Orthorhombic PtCoNiSi6 from first principles

This crystal was derived from RuCoNiSi6 (Imm2; itself made from CoSi2 by substitution) by replacing Ru by Pt.

LDA: plane-wave DFT (VASP), gave the structure
MACE-MPA-0: machine-learned potential, relaxed for itself

Computing times, on virtual CPUs of a shared server
Method | k-points | One run
LDA (VASP) | 9×9×9 | 2.7 min on 4 CPUs
MS2 (VASP) | 9×9×9 | 13 min on 6 CPUs
MACE-MPA-0 | n/a | under 1 s on 1 CPU
One run is the wall time to compute the 9-atom cell from scratch, at fixed geometry with those k-points, plus any analysis of its bands, orbitals and charges, which differs between methods.

The density of states is a broadened average over interpolated bands, and can be 20% or more from the value at the Fermi level itself. The properties listed below are for a state with no moment on Co or Ni.

Orthorhombic, Imm2 (No. 44), with a = 3.827 Å, b = 5.548 Å, c = 11.473 Å
Si 4d (0, 0.266, 0.4933), 4d (0, 0.260, 0.8422), 4d (0, 0.226, 0.1645)
Co 2a (0, 0, 0.9978)
Ni 2a (0, 0, 0.3352)
Pt 2a (0, 0, 0.6671)

At 0 K, MACE-MPA-0 finds no imaginary vibration in a supercell of 72 atoms.

Property | Method and value
Formation energy (eV/atom) | LDA gives −0.541, MACE-MPA-0 gives −0.422
Volume per atom (Å³) | LDA gives 13.53, MACE-MPA-0 gives 14.19
Bulk modulus (GPa) | MACE-MPA-0 gives 154
Density of states at E_F (states/eV per atom) | LDA gives 0.15

It has no band gap in LDA.